Relaxed structures: SnSiGe2

In SnSiGe2, one Si atom in 8 (site 2 of 2) was replaced by B, In or Sb. All runs used one cell of 32 atoms, in which the atoms and the lattice relaxed.

B substituting for Si (site 2 of 2) in SnSiGe2 (R3m), 1 in 8, relaxed in PBEsol:
{"group": "R3m", "cell": {"a": 8.128, "c": 40.464}, "sites": [["B", "3a", 0, 0, 0.0031], ["Ge", "3a", 0, 0, 0.1885], ["Ge", "3a", 0, 0, 0.4296], ["Ge", "3a", 0, 0, 0.6867], ["Ge", "3a", 0, 0, 0.9513], ["Ge", "9b", 0.0296, 0.5148, 0.6856], ["Ge", "9b", 0.1669, 0.3338, 0.7643], ["Ge", "9b", 0.1672, 0.3344, 0.5222], ["Ge", "9b", 0.168, 0.3359, 0.278], ["Si", "3a", 0, 0, 0.7462], ["Si", "9b", 0.0029, 0.5015, 0.7453], ["Si", "9b", 0.0033, 0.5016, 0.0035], ["Sn", "3a", 0, 0, 0.2529], ["Sn", "3a", 0, 0, 0.496], ["Sn", "9b", 0.0004, 0.5002, 0.4961], ["Sn", "9b", 0.1716, 0.3432, 0.5868]]}

In substituting for Si (site 2 of 2) in SnSiGe2 (R3m), 1 in 8, relaxed in PBEsol:
{"group": "R3m", "cell": {"a": 8.268, "c": 40.83}, "sites": [["Ge", "3a", 0, 0, 0.1877], ["Ge", "3a", 0, 0, 0.4407], ["Ge", "3a", 0, 0, 0.6883], ["Ge", "3a", 0, 0, 0.9327], ["Ge", "9b", 0.0019, 0.5009, 0.6876], ["Ge", "9b", 0.167, 0.3339, 0.7778], ["Ge", "9b", 0.1672, 0.3343, 0.2645], ["Ge", "9b", 0.1732, 0.3464, 0.5216], ["In", "3a", 0, 0, 0.5036], ["Si", "3a", 0, 0, 0.247], ["Si", "9b", 0.0038, 0.5019, 0.5036], ["Si", "9b", 0.1691, 0.3383, 0.5804], ["Sn", "3a", 0, 0, 0.7529], ["Sn", "3a", 0, 0, 0.9965], ["Sn", "9b", 0.002, 0.501, 0.7517], ["Sn", "9b", 0.1668, 0.3337, 0.3298]]}

Sb substituting for Si (site 2 of 2) in SnSiGe2 (R3m), 1 in 8, relaxed in PBEsol:
{"group": "R3m", "cell": {"a": 8.318, "c": 40.545}, "sites": [["Ge", "3a", 0, 0, 0.1872], ["Ge", "3a", 0, 0, 0.4324], ["Ge", "3a", 0, 0, 0.6876], ["Ge", "3a", 0, 0, 0.9396], ["Ge", "9b", 0.0007, 0.5003, 0.4311], ["Ge", "9b", 0.0022, 0.5011, 0.9435], ["Ge", "9b", 0.1667, 0.3334, 0.5207], ["Ge", "9b", 0.1809, 0.3618, 0.0224], ["Sb", "3a", 0, 0, 0.0044], ["Si", "3a", 0, 0, 0.7471], ["Si", "9b", 0.1674, 0.3349, 0.3359], ["Si", "9b", 0.1681, 0.3363, 0.0815], ["Sn", "3a", 0, 0, 0.2522], ["Sn", "3a", 0, 0, 0.4973], ["Sn", "9b", 0.0001, 0.5, 0.4968], ["Sn", "9b", 0.0053, 0.5027, 0.2523]]}
